Relaxed structures: Sr4CaS5

In Sr4CaS5, every Ca atom was replaced by Mg, Cd or Ba. Each began in the structure of Sr4CaS5, and the atoms and the lattice relaxed within its symmetry.

Sr4CaS5 (I4/mmm), relaxed in r2SCAN (VASP):
{"group": "I4/mmm", "cell": {"a": 4.236, "c": 29.89}, "sites": [["Ca", "2a", 0, 0, 0], ["S", "2b", 0, 0, 0.5], ["S", "4e", 0, 0, 0.0969], ["S", "4e", 0, 0, 0.3004], ["Sr", "4e", 0, 0, 0.1991], ["Sr", "4e", 0, 0, 0.4018]]}

Sr4CaS5 (I4/mmm), relaxed in PBEsol (VASP):
{"group": "I4/mmm", "cell": {"a": 4.187, "c": 29.543}, "sites": [["Ca", "2a", 0, 0, 0], ["S", "2b", 0, 0, 0.5], ["S", "4e", 0, 0, 0.0969], ["S", "4e", 0, 0, 0.3004], ["Sr", "4e", 0, 0, 0.199], ["Sr", "4e", 0, 0, 0.4017]]}

Sr4CaS5 (I4/mmm), relaxed in LDA (Quantum ESPRESSO):
{"group": "I4/mmm", "cell": {"a": 4.135, "c": 29.169}, "sites": [["Ca", "2a", 0, 0, 0], ["S", "2b", 0, 0, 0.5], ["S", "4e", 0, 0, 0.0969], ["S", "4e", 0, 0, 0.3003], ["Sr", "4e", 0, 0, 0.199], ["Sr", "4e", 0, 0, 0.4017]]}

Sr4CaS5 (I4/mmm), relaxed in MS2 (VASP):
{"group": "I4/mmm", "cell": {"a": 4.23, "c": 29.824}, "sites": [["Ca", "2a", 0, 0, 0], ["S", "2b", 0, 0, 0.5], ["S", "4e", 0, 0, 0.0968], ["S", "4e", 0, 0, 0.3004], ["Sr", "4e", 0, 0, 0.199], ["Sr", "4e", 0, 0, 0.4018]]}

Sr4CaS5 (I4/mmm), relaxed in WC (SIESTA):
{"group": "I4/mmm", "cell": {"a": 4.192, "c": 29.571}, "sites": [["Ca", "2a", 0, 0, 0], ["S", "2b", 0, 0, 0.5], ["S", "4e", 0, 0, 0.0969], ["S", "4e", 0, 0, 0.3004], ["Sr", "4e", 0, 0, 0.199], ["Sr", "4e", 0, 0, 0.4017]]}

Sr4MgS5 (I4/mmm), unstable to distortion according to a learned potential, relaxed in PBEsol (VASP):
{"group": "I4/mmm", "cell": {"a": 4.162, "c": 29.0}, "sites": [["Mg", "2a", 0, 0, 0], ["S", "2b", 0, 0, 0.5], ["S", "4e", 0, 0, 0.0919], ["S", "4e", 0, 0, 0.3008], ["Sr", "4e", 0, 0, 0.1976], ["Sr", "4e", 0, 0, 0.4041]]}

Sr4CdS5 (I4/mmm), unstable to distortion according to a learned potential, relaxed in PBEsol (VASP):
{"group": "I4/mmm", "cell": {"a": 4.173, "c": 29.185}, "sites": [["Cd", "2a", 0, 0, 0], ["S", "2b", 0, 0, 0.5], ["S", "4e", 0, 0, 0.0943], ["S", "4e", 0, 0, 0.3008], ["Sr", "4e", 0, 0, 0.1983], ["Sr", "4e", 0, 0, 0.4039]]}

Sr4BaS5 (I4/mmm), relaxed in PBEsol (VASP):
{"group": "I4/mmm", "cell": {"a": 4.288, "c": 30.247}, "sites": [["Ba", "2a", 0, 0, 0], ["S", "2b", 0, 0, 0.5], ["S", "4e", 0, 0, 0.1031], ["S", "4e", 0, 0, 0.2995], ["Sr", "4e", 0, 0, 0.201], ["Sr", "4e", 0, 0, 0.3979]]}

Sr4BaS5 (I4/mmm), relaxed in LDA (Quantum ESPRESSO):
{"group": "I4/mmm", "cell": {"a": 4.241, "c": 29.903}, "sites": [["Ba", "2a", 0, 0, 0], ["S", "2b", 0, 0, 0.5], ["S", "4e", 0, 0, 0.1034], ["S", "4e", 0, 0, 0.2995], ["Sr", "4e", 0, 0, 0.2011], ["Sr", "4e", 0, 0, 0.3978]]}

Sr4BaS5 (I4/mmm), relaxed in MS2 (VASP):
{"group": "I4/mmm", "cell": {"a": 4.331, "c": 30.557}, "sites": [["Ba", "2a", 0, 0, 0], ["S", "2b", 0, 0, 0.5], ["S", "4e", 0, 0, 0.1031], ["S", "4e", 0, 0, 0.2995], ["Sr", "4e", 0, 0, 0.201], ["Sr", "4e", 0, 0, 0.3979]]}

Sr4BaS5 (I4/mmm), relaxed in WC (SIESTA):
{"group": "I4/mmm", "cell": {"a": 4.293, "c": 30.289}, "sites": [["Ba", "2a", 0, 0, 0], ["S", "2b", 0, 0, 0.5], ["S", "4e", 0, 0, 0.1031], ["S", "4e", 0, 0, 0.2995], ["Sr", "4e", 0, 0, 0.201], ["Sr", "4e", 0, 0, 0.3979]]}
